Crystal record: TaRe2Ga (P4/mmm)

This crystal was derived from TaMn2Ga (P4/mmm) by replacing Mn by Re.

Method
r2SCAN: meta-GGA DFT (VASP), gave the structure
PBEsol: plane-wave DFT (Quantum ESPRESSO), relaxed for itself
PET-OMat-S: machine-learned potential, relaxed for itself
SCAN: meta-GGA DFT (VASP), relaxed for itself

Computing times, on virtual CPUs of a shared Intel Xeon server
Method | k-points | One run
r2SCAN (VASP) | 9×9×12 | not given
r2SCAN (GPAW) | 9×9×12 | 1.9 min on 4 CPUs
PBEsol (Quantum ESPRESSO) | 9×9×12 | not given
r2SCAN+SOC (VASP) | 9×9×12 | not given
SCAN (VASP) | 9×9×12 | not given
v2-sregTM (VASP) | 9×9×12 | not given
PET-OMat-S | n/a | under 1 s on 1 CPU
One run is the wall time to compute the 4-atom cell from scratch, at fixed geometry with those k-points, plus any analysis of its bands, orbitals and charges, which differs between methods.

The Fermi velocity is from interpolated bands, which at times puts it 10 to 20% too low. The density of states is a broadened average over interpolated bands, and can be 20% or more from the value at the Fermi level itself.

Structure
The crystal is tetragonal (P4/mmm). Its primitive cell in POSCAR format:
TaRe2Ga
1.0
-4.3415 0 0
0 -4.3415 0
0 0 3.2389
Re Ga Ta
2 1 1
Direct
0 0.5 0.5
0.5 0 0.5
0.5 0.5 0
0 0 0

Properties
Property | Method and value
Formation energy (eV/atom) | r2SCAN gives −0.099, PBEsol gives −0.037, PET-OMat-S gives −0.021, SCAN gives −0.109
Volume per atom (Å³) | r2SCAN gives 15.26, PBEsol gives 15.06, PET-OMat-S gives 15.60, SCAN gives 14.92
Bulk modulus (GPa) | PET-OMat-S gives 244
Density of states at E_F (states/eV per atom) | r2SCAN gives 0.73, PBEsol gives 0.78, SCAN gives 0.71
Mean Fermi velocity (10⁵ m/s) | r2SCAN gives 4.6, PBEsol gives 4.5, SCAN gives 4.9

It has no band gap in r2SCAN, and the states at the Fermi level are mainly Re d.

Stability
At 0 K, PET-OMat-S finds no imaginary vibration in a supercell of 64 atoms.